Relaxed structures: Ru3CoAgAl5

In Ru3CoAgAl5, one Ru atom in 9 (next to 1 Ag, 7 Al, 2 Co and 4 Ru) was replaced by Ni, Pd or Ir. All runs used one cell of 30 atoms, in which the atoms and the lattice relaxed.

Ru3CoAgAl5 (Cm), spin-polarized, relaxed in r2SCAN:
{"group": "Cm", "cell": {"a": 14.516, "b": 3.101, "c": 6.334, "beta": 102.17}, "sites": [["Ag", "2a", 0.1007, 0.5, 0.7979], ["Al", "2a", 0.194, 0, 0.1111], ["Al", "2a", 0.2001, 0, 0.5905], ["Al", "2a", 0.3058, 0.5, 0.4026], ["Al", "2a", 0.3137, 0.5, 0.907], ["Al", "2a", 0.4934, 0.5, 0.4765], ["Co", "2a", 0.499, 0.5, 0.0092], ["Ru", "2a", 0.1063, 0.5, 0.3135], ["Ru", "2a", 0.3915, 0, 0.1969], ["Ru", "2a", 0.395, 0, 0.6948]]}

Ru3CoAgAl5 (Cm), spin-polarized, relaxed in PBEsol:
{"group": "Cm", "cell": {"a": 14.454, "b": 3.077, "c": 6.324, "beta": 102.12}, "sites": [["Ag", "2a", 0.0997, 0.5, 0.7986], ["Al", "2a", 0.1934, 0, 0.107], ["Al", "2a", 0.1991, 0, 0.5918], ["Al", "2a", 0.3055, 0.5, 0.4026], ["Al", "2a", 0.3139, 0.5, 0.9065], ["Al", "2a", 0.4942, 0.5, 0.4777], ["Co", "2a", 0.4991, 0.5, 0.0151], ["Ru", "2a", 0.1052, 0.5, 0.3091], ["Ru", "2a", 0.3932, 0, 0.1956], ["Ru", "2a", 0.3962, 0, 0.696]]}

Ni substituting for Ru (next to 1 Ag, 7 Al, 2 Co and 4 Ru) in Ru3CoAgAl5 (Cm), 1 in 9, spin-polarized, relaxed in r2SCAN:
30
Lattice="1.3237 3.0822 -6.222 -7.2558 -1.5412 0.0433 -1.3231 6.1623 6.2211" pbc="T T T"
Ni -4.861 3.093 -4.206
Al -2.048 3.096 -3.666
Al -6.541 1.542 -2.921
Al -6.55 4.643 -2.87
Al -3.892 1.552 -2.517
Al -3.903 4.603 -2.472
Ru -1.124 1.534 -1.968
Ru -1.128 4.619 -1.919
Ru -5.42 0.008 -1.259
Ru -5.405 3.062 -1.195
Ru -5.401 6.173 -1.184
Al -2.676 0.025 -0.67
Al -2.677 3.048 -0.676
Al -2.697 6.172 -0.669
Co -7.213 -1.488 -0.01
Co -7.209 1.496 -0.003
Co -7.225 4.608 -0.021
Al -4.726 1.469 0.628
Al -4.685 4.604 0.609
Al -4.722 7.793 0.621
Ag -1.699 7.698 1.242
Ag -1.673 1.564 1.298
Ag -1.731 4.606 1.256
Ru -6.147 3.048 1.943
Ru -6.129 6.188 1.901
Al -3.446 6.172 2.526
Al -3.453 3.056 2.567
Al -7.859 4.6 3.288
Al -5.216 4.63 3.722
Ru -2.478 4.63 4.28

Ni substituting for Ru (next to 1 Ag, 7 Al, 2 Co and 4 Ru) in Ru3CoAgAl5 (Cm), 1 in 9, spin-polarized, relaxed in PBEsol:
30
Lattice="1.326 3.034 -6.2758 -7.2085 -1.5171 0.0565 -1.3264 6.0703 6.2769" pbc="T T T"
Ni -4.816 3.047 -4.199
Al -2.02 3.056 -3.713
Al -6.495 1.538 -2.942
Al -6.508 4.556 -2.877
Al -3.853 1.541 -2.525
Al -3.868 4.526 -2.468
Ru -1.11 1.517 -1.962
Ru -1.113 4.542 -1.892
Ru -5.407 0.007 -1.276
Ru -5.392 6.079 -1.173
Ru -5.398 3.014 -1.148
Al -2.657 0.023 -0.651
Al -2.666 2.995 -0.636
Al -2.675 6.085 -0.635
Co -7.161 -1.451 -0.073
Co -7.163 1.456 -0.061
Co -7.179 4.544 -0.057
Al -4.659 4.539 0.64
Al -4.72 7.69 0.634
Al -4.73 1.425 0.652
Ag -1.665 7.595 1.25
Ag -1.632 1.538 1.299
Ag -1.698 4.528 1.26
Ru -6.102 6.101 1.927
Ru -6.125 2.997 1.978
Al -3.411 6.084 2.538
Al -3.414 3.002 2.585
Al -7.825 4.53 3.312
Al -5.175 4.556 3.757
Ru -2.456 4.563 4.351

Pd substituting for Ru (next to 1 Ag, 7 Al, 2 Co and 4 Ru) in Ru3CoAgAl5 (Cm), 1 in 9, spin-polarized, relaxed in r2SCAN:
30
Lattice="1.3256 3.0927 -6.2731 -7.2557 -1.5454 0.0464 -1.3254 6.1789 6.27" pbc="T T T"
Pd -4.833 3.093 -4.274
Al -2.052 3.091 -3.691
Al -6.559 1.514 -2.906
Al -6.564 4.679 -2.902
Al -3.879 1.515 -2.463
Al -3.88 4.661 -2.476
Ru -1.145 1.533 -1.962
Ru -1.13 4.647 -1.982
Ru -5.43 -0.004 -1.219
Ru -5.403 3.095 -1.231
Ru -5.408 6.182 -1.21
Al -2.66 3.1 -0.689
Al -2.661 6.188 -0.676
Al -2.662 -0.014 -0.646
Co -7.234 1.583 -0.032
Co -7.234 4.629 -0.028
Al -4.682 1.551 0.582
Al -4.694 4.628 0.604
Al -4.679 7.73 0.593
Ag -1.697 1.565 1.273
Ag -1.733 4.643 1.283
Ag -1.711 7.699 1.287
Ru -6.134 6.194 1.949
Ru -6.145 3.075 1.96
Al -3.457 3.085 2.562
Al -3.463 6.184 2.568
Al -7.865 4.624 3.338
Al -5.22 4.639 3.773
Ru -2.481 4.639 4.294
Co -1.313 6.144 6.195

Pd substituting for Ru (next to 1 Ag, 7 Al, 2 Co and 4 Ru) in Ru3CoAgAl5 (Cm), 1 in 9, spin-polarized, relaxed in PBEsol:
30
Lattice="1.3307 3.0408 -6.3368 -7.2029 -1.5198 0.0638 -1.3314 6.081 6.3364" pbc="T T T"
Pd -4.799 3.041 -4.274
Al -2.019 3.05 -3.737
Al -6.508 1.513 -2.923
Al -6.513 4.582 -2.91
Al -3.84 1.506 -2.473
Al -3.841 4.575 -2.471
Ru -1.124 1.513 -1.956
Ru -1.112 4.565 -1.947
Ru -5.418 -0.007 -1.24
Ru -5.393 3.046 -1.171
Ru -5.391 6.081 -1.199
Al -2.636 -0.014 -0.633
Al -2.645 3.04 -0.645
Al -2.635 6.097 -0.637
Co 0.025 3.065 -0.15
Co 0.021 6.09 -0.126
Al -4.681 1.49 0.615
Al -4.665 4.562 0.642
Al -4.675 7.63 0.61
Ag -1.661 1.533 1.274
Ag -1.7 4.557 1.295
Ag -1.674 7.595 1.301
Ru -6.116 3.022 2.003
Ru -6.101 6.101 1.98
Al -3.422 3.018 2.587
Al -3.429 6.098 2.583
Al -7.824 4.549 3.367
Al -5.175 4.562 3.813
Ru -2.459 4.566 4.364
Co -1.307 6.047 6.178

Ir substituting for Ru (next to 1 Ag, 7 Al, 2 Co and 4 Ru) in Ru3CoAgAl5 (Cm), 1 in 9, spin-polarized, relaxed in r2SCAN:
30
Lattice="1.315 3.0975 -6.2183 -7.2551 -1.5487 0.0336 -1.3145 6.1928 6.2173" pbc="T T T"
Ir -4.795 3.097 -4.279
Al -2.117 3.096 -3.661
Al -6.547 1.539 -2.918
Al -6.548 4.654 -2.924
Al -3.894 1.531 -2.459
Al -3.895 4.665 -2.47
Ru -1.137 4.646 -1.96
Ru -1.147 1.546 -1.949
Ru -5.428 -0.002 -1.198
Ru -5.419 3.099 -1.224
Ru -5.426 6.192 -1.21
Al -2.663 -0.011 -0.662
Al -2.661 3.106 -0.678
Al -2.657 6.195 -0.674
Co -7.235 1.561 -0.026
Co -7.234 4.645 -0.024
Al -4.667 1.567 0.576
Al -4.685 4.644 0.59
Al -4.666 7.723 0.583
Ag -1.719 1.552 1.265
Ag -1.728 4.65 1.269
Ag -1.729 7.733 1.274
Ru -6.134 3.088 1.925
Ru -6.135 6.201 1.933
Al -3.443 3.103 2.549
Al -3.449 6.188 2.555
Al -7.857 4.645 3.293
Al -5.222 4.643 3.739
Ru -2.453 4.647 4.266
Co -8.553 4.632 6.197

Ir substituting for Ru (next to 1 Ag, 7 Al, 2 Co and 4 Ru) in Ru3CoAgAl5 (Cm), 1 in 9, spin-polarized, relaxed in PBEsol:
30
Lattice="1.3117 3.0654 -6.2336 -7.216 -1.5325 0.0382 -1.3117 6.1296 6.233" pbc="T T T"
Ir -4.785 3.065 -4.28
Al -2.09 3.065 -3.68
Al -6.519 1.526 -2.926
Al -6.519 4.606 -2.933
Al -3.866 1.517 -2.458
Al -3.865 4.615 -2.468
Ru -1.128 1.53 -1.927
Ru -1.12 4.599 -1.936
Ru -5.43 -0.002 -1.193
Ru -5.418 3.069 -1.205
Ru -5.423 6.128 -1.199
Al -2.641 -0.011 -0.635
Al -2.64 3.073 -0.647
Al -2.637 6.133 -0.645
Co 0.022 3.082 -0.113
Co 0.021 6.129 -0.106
Al -4.652 1.544 0.585
Al -4.664 4.599 0.602
Al -4.65 7.65 0.589
Ag -1.687 1.535 1.265
Ag -1.701 4.601 1.271
Ag -1.701 7.656 1.276
Ru -6.116 3.056 1.932
Ru -6.115 6.14 1.938
Al -3.414 3.067 2.543
Al -3.42 6.127 2.552
Al -7.826 4.596 3.296
Al -5.189 4.596 3.752
Ru -2.432 4.599 4.303
Co -1.293 6.114 6.124
